Relaxed structures: Ga2TeSe

One point defect at a time was put into Ga2TeSe: Ga vacancy (next to 1 Ga and 3 Te); Se vacancy. The perfect cell has 32 atoms. Its lattice was held, and the atoms relaxed.

A neutral Ga vacancy (next to 1 Ga and 3 Te) in Ga2TeSe (P-6m2), 32-atom cell, spin-polarized, relaxed in PBE+D3(BJ) (GPAW):
31
Lattice="7.8696 0 0 -3.9348 6.8153 0 0 0 16.282" pbc="T T T"
Ga 1.979 3.399 1.242
Ga -3.923 6.807 1.242
Ga 0.021 6.801 1.241
Ga -1.942 3.391 1.258
Se 3.946 2.261 2.35
Se -1.954 5.673 2.35
Se 0.027 2.254 2.374
Se 1.989 5.665 2.368
Te 3.854 0.046 5.489
Te 5.755 3.493 5.54
Te -0.18 0.428 6.204
Te 1.509 3.35 6.2
Ga 3.859 2.3 6.871
Ga -2.03 5.731 6.872
Ga 1.764 5.796 7.084
Ga 0.276 2.111 8.555
Ga 4.015 2.179 9.302
Ga -1.849 5.654 9.303
Ga 1.943 5.692 9.502
Te -1.615 3.203 10.197
Te 0.11 0.051 10.525
Te 1.977 3.284 10.523
Te 3.917 0.009 10.834
Se 0.016 2.261 13.94
Se 1.994 5.662 13.935
Se 3.961 2.265 13.95
Se -1.951 5.657 13.95
Ga -1.941 3.391 15.073
Ga 1.984 3.394 15.056
Ga -3.916 6.805 15.056
Ga 0.026 6.798 15.052

A neutral Se vacancy in Ga2TeSe (P-6m2), 32-atom cell, relaxed in PBE+D3(BJ) (GPAW):
31
Lattice="7.8696 0 0 -3.9348 6.8153 0 0 0 16.282" pbc="T T T"
Ga 0.019 0.023 1.126
Ga 1.955 3.377 1.126
Ga 0.027 6.798 1.179
Ga -1.95 3.396 1.344
Se 2.005 5.656 2.241
Se 3.915 2.238 2.318
Se -1.95 5.71 2.318
Se -0.001 2.27 2.36
Te 3.926 0.003 5.635
Te 1.956 3.425 5.613
Te 5.877 3.42 5.629
Te 3.912 6.813 5.613
Ga -0.011 2.276 6.944
Ga 3.91 2.281 6.974
Ga -1.99 5.693 6.974
Ga 1.958 5.683 6.988
Ga -0.01 2.276 9.38
Ga 3.91 2.283 9.415
Ga -1.991 5.693 9.415
Ga 1.962 5.68 9.431
Te 3.919 0.007 10.749
Te 5.899 3.407 10.743
Te -0.014 0.028 10.773
Te 1.934 3.403 10.773
Se 3.949 2.233 13.908
Se -1.928 5.683 13.908
Se 2.062 5.622 14.013
Ga 0.145 0.361 14.911
Ga 1.726 3.099 14.911
Ga 0.106 6.752 15.01
Ga 5.526 3.623 15.194
